Crystal record: NaLiCo2O4 (R-3m)

NaLiCo2O4 was built from LiCoO2 (R-3m) by making a 1 + 1 superlattice of Li and Na (0001) planes.

PBEsol: plane-wave DFT (Quantum ESPRESSO), gave the structure
PBEsol+U: plane-wave DFT (VASP; U = 4 eV on Co d), at the PBEsol geometry
PET-MAD-S 1.6: machine-learned potential, relaxed for itself
r2SCAN: meta-GGA DFT (VASP), at the PBEsol geometry

Computing times, on virtual CPUs of a shared server
Method | k-points | One run
PBEsol (Quantum ESPRESSO) | 10×10×10 | 89 s on 8 CPUs
PBEsol+U (VASP) | 10×10×10 | not given
r2SCAN (VASP) | 10×10×10 | not given
PET-MAD-S 1.6 | n/a | under 1 s on 1 CPU
One run is the wall time to compute the 8-atom cell from scratch, at fixed geometry with those k-points, plus any analysis of its bands, orbitals and charges, which differs between methods.

The properties listed below are for a state with no moment on Co. In PBEsol, the conduction edge lies off the points of symmetry and was only roughly located, which at times puts the electron mass 10% or more off. In PBEsol, the valence edge lies off the points of symmetry and was only roughly located, which at times puts the hole mass 10% or more off.

Property | Method and value
Band gap (eV) | PBEsol gives 1.01, PBEsol+U gives 2.33, r2SCAN gives 1.78
Formation energy (eV/atom) | PBEsol gives −1.481
Volume per atom (Å³) | PBEsol gives 8.61, PET-MAD-S 1.6 gives 8.63
Bulk modulus (GPa) | PBEsol gives 155, PET-MAD-S 1.6 gives 149
Harmonic-mean electron mass (m_e) | PBEsol gives 1.291, PBEsol+U gives 1.309
Harmonic-mean hole mass (m_e) | PBEsol gives 3.69, PBEsol+U gives 3.26

In PBEsol the gap is indirect; the valence edge is mainly Co d and O p; the conduction edge is mainly Co d. In VASP, PBEsol gives a band gap of 0.89 eV.

At 0 K, PBEsol finds no imaginary vibration at the zone centre.

The crystal is trigonal (R-3m). Its primitive cell in extended XYZ format, in Å:
8
Lattice="2.8537 0 0 -1.4268 2.4714 0 1.4268 -0.8238 9.7623" pbc="T T T"
Na 0 0 0
Li 1.427 0.824 4.881
O 2.854 0 3.582
O 1.427 0.824 8.141
O 1.427 0.824 1.621
O 0 1.648 6.18
Co 0 1.648 2.598
Co 2.854 0 7.164

Na has 6 O at 2.31 Å; Li has 6 O at 2.10 Å; Co has 6 O at 1.92 Å.